Computed properties of Ag2SiTe3 (Cm)

This crystal was modelled from Cu2SiTe3 (Cc) by rearranging the Si and Cu atoms into a pattern of space group Cm, then replacing Cu by Ag.

Method
PBEsol: plane-wave DFT (GPAW), gave the structure
MGGAC: meta-GGA DFT (VASP), at the PBEsol geometry

Computing times, on virtual CPUs of a shared Intel Xeon server
Method | k-points | One run
PBEsol (GPAW) | 5×5×5 | 3.8 min on 8 CPUs
MGGAC (VASP) | 5×5×5 | not given
HSE06 (VASP) | 3×3×3 | not given
One run is the wall time to compute the 12-atom cell from scratch, at fixed geometry with those k-points, plus any analysis of its bands, orbitals and charges, which differs between methods.

MGGAC is a meta-GGA whose exchange comes from a model hole and depends on the kinetic energy density alone. The density of states is a broadened average over interpolated bands, and can be 20% or more from the value at the Fermi level itself.

Structure
The crystal is monoclinic (Cm). Its primitive cell in extended XYZ format, in Å:
12
Lattice="3.9159 -6.4594 -0.0394 3.9091 6.4634 -0.0489 -2.6111 0.0038 7.0643" pbc="T T T"
Si 1.183 -1.122 6.999
Si 1.185 -5.38 7.003
Ag 2.45 1.033 3.233
Ag 2.448 5.384 3.229
Ag 2.391 -3.253 3.329
Ag 1.302 3.211 6.921
Te 2.556 0.877 5.989
Te 3.8 -1.138 2.432
Te 3.769 3.209 2.528
Te 2.455 -3.251 6.074
Te -1.355 -0.919 6.034
Te -0.114 1.091 2.474

Properties
Property | PBEsol | MGGAC
Formation energy (eV/atom) | 0.064 | n/a
Volume per atom (Å³) | 29.64 | n/a
Density of states within 0.4 eV of E_F (states/eV per atom) | 0.40 | 0.32

It has no band gap in PBEsol, and the states at the Fermi level are mainly Te p and Ag d. The machine-learned potential SevenNet-0 has no result, as it relaxes the crystal to another structure.

Stability
In PBEsol it is unstable against its elements.